Relaxed structures: In4NAs3

In In4NAs3, one In atom in 16 (site 2 of 4) was replaced by Fe, Cd or Sn. All runs used one cell of 32 atoms, in which the atoms and the lattice relaxed.

In4NAs3 (P21), relaxed in r2SCAN (our DFT code):
{"group": "P2_1", "cell": {"a": 7.135, "b": 7.128, "c": 7.147, "beta": 90.46}, "sites": [["As", "2a", 0.1302, 0.1181, 0.8658], ["As", "2a", 0.1642, 0.3617, 0.4074], ["As", "2a", 0.3672, 0.6567, 0.8944], ["In", "2a", 0.1628, 0.6918, 0.5918], ["In", "2a", 0.19, 0.8534, 0.148], ["In", "2a", 0.3175, 0.346, 0.0738], ["In", "2a", 0.3963, 0.1286, 0.5711], ["N", "2a", 0.3585, 0.8437, 0.4144]]}

In4NAs3 (P21), relaxed in vdW-DF3-opt2 (Quantum ESPRESSO):
{"group": "P2_1", "cell": {"a": 7.161, "b": 7.13, "c": 7.177, "beta": 90.54}, "sites": [["As", "2a", 0.1258, 0.1136, 0.8601], ["As", "2a", 0.1655, 0.3617, 0.409], ["As", "2a", 0.3682, 0.6597, 0.8966], ["In", "2a", 0.1619, 0.692, 0.5946], ["In", "2a", 0.1896, 0.8574, 0.1523], ["In", "2a", 0.3121, 0.3454, 0.0716], ["In", "2a", 0.4003, 0.1264, 0.573], ["N", "2a", 0.3593, 0.8438, 0.4168]]}

In4NAs3 (P21), relaxed in r2SCAN+rVV10 (our DFT code):
{"group": "P2_1", "cell": {"a": 7.097, "b": 7.091, "c": 7.11, "beta": 90.27}, "sites": [["As", "2a", 0.1292, 0.1172, 0.8649], ["As", "2a", 0.1658, 0.3616, 0.4094], ["As", "2a", 0.3679, 0.657, 0.8938], ["In", "2a", 0.1612, 0.692, 0.5931], ["In", "2a", 0.1896, 0.855, 0.1488], ["In", "2a", 0.3162, 0.3464, 0.0736], ["In", "2a", 0.3985, 0.1269, 0.5723], ["N", "2a", 0.3587, 0.8439, 0.4144]]}

In4NAs3 (P21), relaxed in HSE06 (our DFT code):
{"group": "P2_1", "cell": {"a": 7.122, "b": 7.106, "c": 7.136, "beta": 90.57}, "sites": [["As", "2a", 0.1289, 0.1161, 0.8641], ["As", "2a", 0.1635, 0.3624, 0.4069], ["As", "2a", 0.3678, 0.6572, 0.8945], ["In", "2a", 0.1636, 0.693, 0.5917], ["In", "2a", 0.1911, 0.8527, 0.1487], ["In", "2a", 0.3155, 0.3455, 0.0726], ["In", "2a", 0.396, 0.129, 0.5699], ["N", "2a", 0.3594, 0.8439, 0.4146]]}

In4NAs3 (P21), relaxed in LC-ωPBE (our DFT code):
{"group": "P2_1", "cell": {"a": 6.975, "b": 6.993, "c": 6.99, "beta": 90.01}, "sites": [["As", "2a", 0.1325, 0.1206, 0.8714], ["As", "2a", 0.1629, 0.3617, 0.4078], ["As", "2a", 0.3687, 0.6548, 0.8911], ["In", "2a", 0.1628, 0.6903, 0.5917], ["In", "2a", 0.1903, 0.8503, 0.1437], ["In", "2a", 0.3196, 0.3485, 0.0751], ["In", "2a", 0.391, 0.1301, 0.5715], ["N", "2a", 0.3586, 0.8438, 0.4117]]}

Fe substituting for In (site 2 of 4) in In4NAs3 (P21), 1 in 16, spin-polarized, relaxed in r2SCAN (our DFT code):
32
Lattice="-0.1532 7.0163 7.1276 -0.0811 -7.0539 7.1633 7.0237 -0.0565 7.0269" pbc="T T T"
As 0.703 -1.119 4.519
In 2.905 -1.368 5.936
As 4.191 0.982 5.854
As 0.95 -4.267 6.25
As 0.876 2.634 6.173
As 6.039 -0.925 7.852
In 4.102 1.921 8.299
As 2.76 4.339 8.311
In 0.985 -6.116 8.406
As 2.984 -2.362 8.391
In 0.878 1.003 8.455
In 0.476 -2.497 9.272
In 0.348 4.617 9.367
N 2.85 -5.971 9.646
As 6.306 2.288 9.612
N 2.75 0.937 9.698
Fe 3.336 -0.867 10.365
In 2.848 -4.461 11.396
In 2.853 2.583 11.39
N 3.863 -2.404 11.612
As 0.647 -1.129 11.558
N 4 4.57 11.626
In 6.363 0.994 11.879
In 5.811 -2.527 12.727
In 5.931 4.493 12.777
As 4.013 0.938 13.077
In 2.673 -1.428 13.197
As 5.911 -0.935 15.08
In 3.954 2.197 15.407
As 6.132 2.339 16.828
In 3.829 -0.966 17.043
In 6.364 1 19.081

Fe substituting for In (site 2 of 4) in In4NAs3 (P21), 1 in 16, spin-polarized, relaxed in PBEsol (our DFT code) (doubtful: this method may have relaxed the cell to another structure than the given one):
32
Lattice="-0.0144 6.89 7.0633 -0.0663 -6.8411 7.0129 7.1849 0.0505 6.9995" pbc="T T T"
As 0.692 -1.154 4.48
In 2.881 -1.27 5.865
As 4.29 1.029 5.85
As 1.037 -4.136 6.176
As 1.023 2.685 6.161
As 5.609 -0.872 8.087
As 2.924 4.461 8.13
In 4.249 2.092 8.224
In 1.256 -5.923 8.278
As 2.996 -2.304 8.3
In 1.162 0.927 8.321
In 0.504 4.711 9.145
In 0.513 -2.361 9.304
As 6.537 2.249 9.451
N 3.05 -5.739 9.562
N 3.025 0.886 9.598
Fe 3.955 -0.818 9.873
In 2.977 -4.194 11.203
In 2.989 2.573 11.236
N 4.069 -2.164 11.288
N 4.132 4.531 11.514
As 0.516 -1.128 11.626
In 6.659 1.15 11.794
In 5.882 -2.352 12.644
In 2.826 -1.148 12.801
As 4.296 1.057 12.925
In 5.898 4.41 12.888
As 6.14 -0.736 14.932
In 4.32 2.258 15.244
As 6.551 2.45 16.567
In 4.103 -0.825 16.859
In 6.612 1.248 18.885

Fe substituting for In (site 2 of 4) in In4NAs3 (P21), 1 in 16, spin-polarized, relaxed in r2SCAN+rVV10 (our DFT code):
32
Lattice="-0.1383 6.9774 7.0807 -0.0671 -7.0241 7.1255 6.9991 -0.0605 6.9991" pbc="T T T"
As 0.713 -1.112 4.49
As 4.169 0.977 5.814
In 2.891 -1.364 5.916
As 0.886 2.622 6.143
As 0.965 -4.243 6.229
As 5.994 -0.927 7.835
In 4.108 1.908 8.246
As 2.774 4.313 8.272
In 0.994 -6.107 8.364
As 3.002 -2.348 8.359
In 0.896 0.982 8.4
In 0.495 -2.49 9.209
In 0.364 4.582 9.304
N 2.851 -5.95 9.599
N 2.758 0.927 9.645
As 6.289 2.278 9.573
Fe 3.368 -0.86 10.316
In 2.841 -4.437 11.323
In 2.849 2.573 11.307
N 3.87 -2.403 11.546
As 0.668 -1.136 11.492
N 3.999 4.539 11.56
In 6.344 0.979 11.827
In 5.805 -2.54 12.662
In 5.913 4.455 12.716
As 3.998 0.928 12.998
In 2.677 -1.43 13.132
As 5.9 -0.936 14.995
In 3.969 2.178 15.314
As 6.128 2.311 16.747
In 3.851 -0.961 16.962
In 6.371 0.978 18.992

Cd substituting for In (site 2 of 4) in In4NAs3 (P21), 1 in 16, relaxed in r2SCAN (our DFT code):
32
Lattice="-0.1092 7.0803 7.1173 -0.0532 -7.159 7.1959 7.0565 -0.0673 7.075" pbc="T T T"
As 0.673 -1.172 4.572
In 2.88 -1.413 5.954
As 4.186 0.921 5.966
As 0.881 2.663 6.188
As 0.938 -4.445 6.268
As 6.054 -0.936 7.994
As 2.752 4.507 8.237
As 2.891 -2.609 8.282
In 4.096 2.17 8.289
In 0.987 -6.185 8.505
In 0.934 1.047 8.491
In 0.506 -2.513 9.398
In 0.381 4.632 9.408
N 2.874 -6.088 9.727
N 2.793 1.157 9.683
As 6.311 2.358 9.666
Cd 3.933 -0.909 10.042
In 2.902 2.589 11.417
In 2.971 -4.583 11.493
As 0.635 -1.189 11.661
N 4.034 4.592 11.654
N 4.053 -2.625 11.776
In 6.439 0.995 11.91
In 5.926 -2.667 12.926
In 5.939 4.52 12.856
In 2.797 -1.46 13.096
As 4.079 0.906 13.075
As 6.012 -0.968 15.185
In 4.005 2.1 15.425
As 6.164 2.338 16.867
In 3.897 -1.028 17.106
In 6.385 0.957 19.094

Cd substituting for In (site 2 of 4) in In4NAs3 (P21), 1 in 16, relaxed in PBEsol (our DFT code):
32
Lattice="-0.1149 7.0052 7.0897 -0.0692 -7.0682 7.153 7.0047 -0.0543 7.0289" pbc="T T T"
As 0.639 -1.175 4.546
In 2.834 -1.386 5.916
As 4.146 0.927 5.929
As 0.919 2.67 6.192
As 0.974 -4.352 6.27
As 5.927 -0.884 7.923
As 2.897 -2.539 8.246
In 4.079 2.155 8.242
As 2.729 4.468 8.204
In 0.99 -6.154 8.442
In 0.946 1.007 8.442
In 0.488 -2.465 9.302
In 0.348 4.596 9.337
N 2.786 1.133 9.644
As 6.288 2.324 9.6
N 2.848 -6.013 9.676
Cd 3.902 -0.869 10.039
In 2.852 2.587 11.335
In 2.914 -4.503 11.389
As 0.587 -1.19 11.593
N 3.986 4.549 11.585
N 3.996 -2.566 11.683
In 6.396 1.018 11.869
In 5.858 4.455 12.8
In 5.841 -2.65 12.858
In 2.734 -1.425 13.029
As 4.03 0.914 13.006
As 5.902 -0.905 15.062
In 3.97 2.095 15.339
As 6.121 2.304 16.775
In 3.867 -0.986 17.042
In 6.336 0.983 19.032

Cd substituting for In (site 2 of 4) in In4NAs3 (P21), 1 in 16, relaxed in vdW-DF3-opt2 (Quantum ESPRESSO):
32
Lattice="-0.1145 7.0768 7.1565 -0.068 -7.1438 7.2237 7.0712 -0.0567 7.0984" pbc="T T T"
As 0.638 -1.189 4.593
In 2.857 -1.396 5.973
As 4.182 0.939 5.988
As 0.919 2.687 6.245
As 0.973 -4.411 6.324
As 6 -0.904 8.003
As 2.924 -2.567 8.325
In 4.12 2.185 8.323
As 2.759 4.52 8.281
In 1.008 -6.221 8.527
In 0.964 1.014 8.524
In 0.5 -2.497 9.399
In 0.359 4.639 9.432
N 2.818 1.156 9.732
As 6.351 2.344 9.693
N 2.882 -6.072 9.769
Cd 3.953 -0.878 10.132
In 2.878 2.614 11.445
In 2.941 -4.553 11.504
As 0.592 -1.207 11.708
N 4.018 4.599 11.701
N 4.031 -2.598 11.808
In 6.451 1.022 11.981
In 5.909 4.496 12.923
In 5.893 -2.686 12.986
As 4.065 0.925 13.132
In 2.762 -1.439 13.152
As 5.972 -0.927 15.215
In 4.013 2.118 15.49
As 6.186 2.324 16.934
In 3.91 -0.999 17.206
In 6.392 0.984 19.209

Cd substituting for In (site 2 of 4) in In4NAs3 (P21), 1 in 16, relaxed in r2SCAN+rVV10 (our DFT code):
32
Lattice="-0.0981 7.0445 7.0824 -0.0443 -7.12 7.1579 7.0285 -0.0646 7.0485" pbc="T T T"
As 0.678 -1.167 4.545
In 2.865 -1.402 5.937
As 4.159 0.924 5.932
As 0.947 -4.415 6.245
As 0.891 2.654 6.164
As 6.018 -0.924 7.958
In 4.093 2.16 8.245
As 2.76 4.487 8.208
As 2.904 -2.586 8.255
In 0.946 1.028 8.447
In 0.996 -6.165 8.459
In 0.519 -2.499 9.343
In 0.391 4.607 9.354
N 2.793 1.146 9.64
As 6.29 2.348 9.628
N 2.87 -6.057 9.682
Cd 3.942 -0.892 10.016
In 2.957 -4.546 11.421
In 2.89 2.589 11.352
As 0.648 -1.182 11.599
N 4.028 4.57 11.599
N 4.047 -2.605 11.714
In 6.421 0.991 11.863
In 5.919 4.487 12.802
In 5.907 -2.661 12.87
In 2.792 -1.447 13.041
As 4.064 0.908 13.006
As 5.992 -0.956 15.108
In 4.012 2.092 15.343
As 6.153 2.327 16.793
In 3.909 -1.011 17.038
In 6.377 0.956 19.013

Cd substituting for In (site 2 of 4) in In4NAs3 (P21), 1 in 16, relaxed in HSE06 (our DFT code):
32
Lattice="-0.1134 7.0458 7.113 -0.0571 -7.1274 7.1948 7.051 -0.0688 7.0683" pbc="T T T"
As 0.669 -1.18 4.57
In 2.877 -1.414 5.94
As 4.181 0.913 5.966
As 0.891 2.661 6.188
As 0.956 -4.414 6.283
As 6.037 -0.922 7.972
As 2.74 4.485 8.234
As 2.879 -2.604 8.259
In 4.09 2.156 8.286
In 0.991 -6.156 8.509
In 0.932 1.053 8.494
In 0.495 -2.498 9.384
In 0.363 4.612 9.39
N 2.871 -6.061 9.724
N 2.783 1.159 9.676
As 6.305 2.335 9.66
Cd 3.903 -0.912 10.034
In 2.908 2.569 11.41
In 2.977 -4.568 11.486
N 4.027 4.569 11.638
As 0.636 -1.193 11.657
N 4.042 -2.62 11.772
In 6.442 0.99 11.917
In 5.924 4.502 12.836
In 5.908 -2.656 12.916
In 2.79 -1.465 13.094
As 4.076 0.896 13.068
As 5.99 -0.956 15.174
In 3.998 2.078 15.417
As 6.148 2.316 16.868
In 3.882 -1.03 17.094
In 6.378 0.95 19.105

Sn substituting for In (site 2 of 4) in In4NAs3 (P21), 1 in 16, spin-polarized, relaxed in r2SCAN (our DFT code):
32
Lattice="-0.0862 7.1107 7.112 -0.0238 -7.1842 7.1854 7.0821 -0.0682 7.0932" pbc="T T T"
As 0.717 -1.17 4.556
In 2.897 -1.432 5.981
As 4.198 0.92 5.953
As 0.868 2.667 6.169
As 0.961 -4.43 6.268
As 6.16 -0.95 7.96
As 2.795 4.515 8.248
In 4.139 2.187 8.259
As 2.905 -2.57 8.367
In 1.008 -6.148 8.524
In 0.939 1.024 8.456
In 0.483 -2.498 9.414
In 0.427 4.626 9.398
N 2.838 1.102 9.635
N 2.896 -6.095 9.728
As 6.309 2.39 9.709
Sn 4.123 -0.895 10.008
In 2.948 2.573 11.416
In 2.972 -4.621 11.501
As 0.675 -1.165 11.669
N 4.054 4.602 11.659
N 4.088 -2.63 11.754
In 6.462 0.96 11.932
In 5.976 4.486 12.79
In 5.99 -2.663 12.922
In 2.835 -1.457 13.102
As 4.104 0.932 13.111
As 6.051 -0.961 15.183
In 4.081 2.13 15.456
As 6.244 2.342 16.892
In 3.93 -1.02 17.095
In 6.477 0.98 19.138

Sn substituting for In (site 2 of 4) in In4NAs3 (P21), 1 in 16, spin-polarized, relaxed in PBEsol (our DFT code):
32
Lattice="-0.1165 7.0127 7.0762 -0.0416 -7.0934 7.1575 7.0252 -0.0779 7.0374" pbc="T T T"
As 0.676 -1.202 4.565
As 4.169 0.892 5.91
In 2.864 -1.434 5.962
As 0.886 2.644 6.164
As 1.007 -4.328 6.28
As 6.044 -0.915 7.853
In 4.11 2.148 8.204
As 2.725 4.434 8.179
As 2.913 -2.507 8.355
In 0.934 0.976 8.403
In 1.007 -6.115 8.467
In 0.461 -2.448 9.305
In 0.36 4.58 9.33
N 2.805 1.074 9.589
As 6.278 2.337 9.637
N 2.862 -6.038 9.692
Sn 4.129 -0.841 10.028
In 2.869 2.546 11.31
In 2.912 -4.567 11.421
As 0.616 -1.181 11.596
N 3.974 4.526 11.567
N 4.02 -2.61 11.677
In 6.377 0.924 11.865
In 5.876 4.382 12.7
In 5.873 -2.687 12.876
In 2.762 -1.444 13.028
As 4.018 0.928 13.043
As 5.903 -0.926 15.058
In 4.008 2.101 15.382
As 6.174 2.265 16.796
In 3.851 -1.02 17.027
In 6.409 0.965 19.071

Sn substituting for In (site 2 of 4) in In4NAs3 (P21), 1 in 16, spin-polarized, relaxed in r2SCAN+rVV10 (our DFT code):
32
Lattice="-0.0761 7.0758 7.0772 -0.0141 -7.1437 7.1452 7.0548 -0.0652 7.0657" pbc="T T T"
As 0.724 -1.163 4.526
As 4.172 0.92 5.917
In 2.883 -1.423 5.965
As 0.877 2.66 6.146
As 0.972 -4.397 6.243
As 6.131 -0.938 7.917
In 4.138 2.176 8.213
As 2.805 4.495 8.22
As 2.914 -2.55 8.339
In 0.951 1.008 8.412
In 1.018 -6.125 8.476
In 0.437 4.602 9.342
In 0.492 -2.484 9.355
N 2.839 1.091 9.592
N 2.894 -6.063 9.68
As 6.287 2.379 9.673
Sn 4.126 -0.878 9.977
In 2.939 2.573 11.347
In 2.96 -4.581 11.428
As 0.691 -1.155 11.602
N 4.048 4.582 11.602
N 4.082 -2.605 11.689
In 6.444 0.955 11.886
In 5.958 4.456 12.732
In 5.971 -2.653 12.862
In 2.83 -1.442 13.046
As 4.088 0.937 13.043
As 6.031 -0.946 15.104
In 4.089 2.127 15.374
As 6.233 2.333 16.818
In 3.94 -0.999 17.026
In 6.47 0.98 19.057

Sn substituting for In (site 2 of 4) in In4NAs3 (P21), 1 in 16, spin-polarized, relaxed in HSE06 (our DFT code):
32
Lattice="-0.0888 7.0937 7.0966 -0.0283 -7.1669 7.1698 7.0623 -0.0672 7.0742" pbc="T T T"
As 0.715 -1.169 4.537
As 4.187 0.912 5.943
In 2.888 -1.438 5.963
As 0.874 2.678 6.165
As 0.966 -4.404 6.266
As 6.129 -0.932 7.937
In 4.125 2.173 8.244
As 2.782 4.499 8.224
As 2.893 -2.571 8.343
In 0.934 1.029 8.449
In 1.001 -6.128 8.519
In 0.467 -2.49 9.378
In 0.411 4.614 9.363
N 2.829 1.097 9.62
N 2.886 -6.083 9.71
As 6.287 2.385 9.694
Sn 4.098 -0.895 9.985
In 2.946 2.565 11.391
In 2.97 -4.612 11.474
As 0.67 -1.16 11.635
N 4.038 4.591 11.624
N 4.073 -2.62 11.716
In 6.456 0.962 11.92
In 5.955 4.482 12.743
In 5.967 -2.648 12.879
In 2.82 -1.464 13.067
As 4.091 0.92 13.079
As 6.018 -0.944 15.138
In 4.065 2.111 15.42
As 6.217 2.335 16.861
In 3.902 -1.02 17.053
In 6.462 0.982 19.112

Sn substituting for In (site 2 of 4) in In4NAs3 (P21), 1 in 16, spin-polarized, relaxed in LC-ωPBE (our DFT code) (doubtful: this method may have relaxed the cell to another structure than the given one):
32
Lattice="-0.0569 6.97 6.9502 -0.0088 -7.0813 7.0612 6.9432 -0.0798 6.9724" pbc="T T T"
As 0.714 -1.154 4.485
In 2.848 -1.415 5.871
As 4.126 0.873 5.862
As 0.836 2.595 6.033
As 0.927 -4.402 6.143
As 6.075 -0.963 7.839
In 4.058 2.19 8.078
As 2.742 4.447 8.076
As 2.865 -2.543 8.204
In 0.902 1.012 8.263
In 0.978 -6.043 8.373
In 0.444 4.517 9.235
In 0.51 -2.498 9.263
N 2.787 1.076 9.412
As 6.169 2.341 9.533
N 2.837 -6.017 9.559
Sn 4.035 -0.821 9.716
In 2.928 2.484 11.224
In 2.942 -4.6 11.342
As 0.724 -1.17 11.443
N 4.021 4.487 11.423
N 4.054 -2.701 11.602
In 6.351 0.914 11.697
In 5.913 4.4 12.537
In 5.916 -2.652 12.696
In 2.84 -1.47 12.836
As 4.06 0.875 12.866
As 5.993 -1.009 14.927
In 4.031 2.061 15.156
As 6.136 2.277 16.575
In 3.902 -1.05 16.738
In 6.378 0.899 18.741
